Relaxed structures: Mg3YTe4

Biaxial strain was applied to Mg3YTe4 in the (001) plane. Positive strain is tensile. Indices refer to the conventional cell of the ordered crystal (Cmmm). On the cubic axes of the simpler crystal in which Mg and Y aren't told apart, (001) is of the type {110}. The atoms and the rest of the lattice relaxed, so that the only stress is the imposed one.

Mg3YTe4 (Cmmm), relaxed in r2SCAN (VASP):
{"group": "Cmmm", "cell": {"a": 8.659, "b": 12.136, "c": 4.201}, "sites": [["Mg", "2a", 0, 0, 0], ["Mg", "4f", 0.25, 0.25, 0.5], ["Te", "4h", 0.2397, 0, 0.5], ["Te", "4i", 0, 0.2454, 0], ["Y", "2b", 0, 0.5, 0]]}

Mg3YTe4 (Cmmm), relaxed in LDA (VASP):
{"group": "Cmmm", "cell": {"a": 8.517, "b": 11.919, "c": 4.127}, "sites": [["Mg", "2a", 0, 0, 0], ["Mg", "4f", 0.25, 0.25, 0.5], ["Te", "4h", 0.2402, 0, 0.5], ["Te", "4i", 0, 0.2452, 0], ["Y", "2b", 0, 0.5, 0]]}

Mg3YTe4 (Cmmm), relaxed in optPBE-vdW (VASP):
{"group": "Cmmm", "cell": {"a": 8.735, "b": 12.221, "c": 4.233}, "sites": [["Mg", "2a", 0, 0, 0], ["Mg", "4f", 0.25, 0.25, 0.5], ["Te", "4h", 0.2405, 0, 0.5], ["Te", "4i", 0, 0.2458, 0], ["Y", "2b", 0, 0.5, 0]]}

Mg3YTe4 (Cmmm), relaxed in SCAN (VASP):
{"group": "Cmmm", "cell": {"a": 8.651, "b": 12.121, "c": 4.193}, "sites": [["Mg", "2a", 0, 0, 0], ["Mg", "4f", 0.25, 0.25, 0.5], ["Te", "4h", 0.2397, 0, 0.5], ["Te", "4i", 0, 0.2452, 0], ["Y", "2b", 0, 0.5, 0]]}

Mg3YTe4 (Cmmm), +1% biaxial strain in the (001) plane, relaxed in r2SCAN (VASP):
{"group": "Cmmm", "cell": {"a": 8.746, "b": 12.258, "c": 4.172}, "sites": [["Mg", "2a", 0, 0, 0], ["Mg", "4f", 0.25, 0.25, 0.5], ["Te", "4h", 0.2397, 0, 0.5], ["Te", "4i", 0, 0.2461, 0], ["Y", "2b", 0, 0.5, 0]]}

Mg3YTe4 (Cmmm), +1% biaxial strain in the (001) plane, relaxed in PBEsol (GPAW):
{"group": "Cmmm", "cell": {"a": 8.669, "b": 12.124, "c": 4.126}, "sites": [["Mg", "2a", 0, 0, 0], ["Mg", "4f", 0.25, 0.25, 0.5], ["Te", "4h", 0.2408, 0, 0.5], ["Te", "4i", 0, 0.246, 0], ["Y", "2b", 0, 0.5, 0]]}

Mg3YTe4 (Cmmm), +2% biaxial strain in the (001) plane, relaxed in r2SCAN (VASP):
{"group": "Cmmm", "cell": {"a": 8.832, "b": 12.379, "c": 4.147}, "sites": [["Mg", "2a", 0, 0, 0], ["Mg", "4f", 0.25, 0.25, 0.5], ["Te", "4h", 0.2398, 0, 0.5], ["Te", "4i", 0, 0.247, 0], ["Y", "2b", 0, 0.5, 0]]}

Mg3YTe4 (Cmmm), +2% biaxial strain in the (001) plane, relaxed in PBEsol (GPAW):
{"group": "Cmmm", "cell": {"a": 8.755, "b": 12.244, "c": 4.1}, "sites": [["Mg", "2a", 0, 0, 0], ["Mg", "4f", 0.25, 0.25, 0.5], ["Te", "4h", 0.241, 0, 0.5], ["Te", "4i", 0, 0.2468, 0], ["Y", "2b", 0, 0.5, 0]]}

Mg3YTe4 (Cmmm), +3% biaxial strain in the (001) plane, relaxed in r2SCAN (VASP):
{"group": "Cmmm", "cell": {"a": 8.919, "b": 12.5, "c": 4.125}, "sites": [["Mg", "2a", 0, 0, 0], ["Mg", "4f", 0.25, 0.25, 0.5], ["Te", "4h", 0.2399, 0, 0.5], ["Te", "4i", 0, 0.2478, 0], ["Y", "2b", 0, 0.5, 0]]}

Mg3YTe4 (Cmmm), +3% biaxial strain in the (001) plane, relaxed in PBEsol (GPAW):
{"group": "Cmmm", "cell": {"a": 8.841, "b": 12.364, "c": 4.076}, "sites": [["Mg", "2a", 0, 0, 0], ["Mg", "4f", 0.25, 0.25, 0.5], ["Te", "4h", 0.2412, 0, 0.5], ["Te", "4i", 0, 0.2476, 0], ["Y", "2b", 0, 0.5, 0]]}

Mg3YTe4 (Cmmm), +3% biaxial strain in the (001) plane, relaxed in LDA (VASP):
{"group": "Cmmm", "cell": {"a": 8.773, "b": 12.276, "c": 4.048}, "sites": [["Mg", "2a", 0, 0, 0], ["Mg", "4f", 0.25, 0.25, 0.5], ["Te", "4h", 0.2408, 0, 0.5], ["Te", "4i", 0, 0.2474, 0], ["Y", "2b", 0, 0.5, 0]]}

Mg3YTe4 (Cmmm), +3% biaxial strain in the (001) plane, relaxed in optPBE-vdW (VASP):
{"group": "Cmmm", "cell": {"a": 8.997, "b": 12.588, "c": 4.156}, "sites": [["Mg", "2a", 0, 0, 0], ["Mg", "4f", 0.25, 0.25, 0.5], ["Te", "4h", 0.241, 0, 0.5], ["Te", "4i", 0, 0.2483, 0], ["Y", "2b", 0, 0.5, 0]]}

Mg3YTe4 (Cmmm), +3% biaxial strain in the (001) plane, relaxed in SCAN (VASP):
{"group": "Cmmm", "cell": {"a": 8.91, "b": 12.485, "c": 4.118}, "sites": [["Mg", "2a", 0, 0, 0], ["Mg", "4f", 0.25, 0.25, 0.5], ["Te", "4h", 0.24, 0, 0.5], ["Te", "4i", 0, 0.2476, 0], ["Y", "2b", 0, 0.5, 0]]}

Mg3YTe4 (Cmmm), +3% biaxial strain in the (001) plane, other dimensions held, relaxed in r2SCAN (VASP):
{"group": "Cmmm", "cell": {"a": 8.919, "b": 12.5, "c": 4.2}, "sites": [["Mg", "2a", 0, 0, 0], ["Mg", "4f", 0.25, 0.25, 0.5], ["Te", "4h", 0.2409, 0, 0.5], ["Te", "4i", 0, 0.2476, 0], ["Y", "2b", 0, 0.5, 0]]}

Mg3YTe4 (Cmmm), +3% biaxial strain in the (001) plane, other dimensions held, relaxed in PBEsol (GPAW):
{"group": "Cmmm", "cell": {"a": 8.841, "b": 12.364, "c": 4.155}, "sites": [["Mg", "2a", 0, 0, 0], ["Mg", "4f", 0.25, 0.25, 0.5], ["Te", "4h", 0.2422, 0, 0.5], ["Te", "4i", 0, 0.2475, 0], ["Y", "2b", 0, 0.5, 0]]}
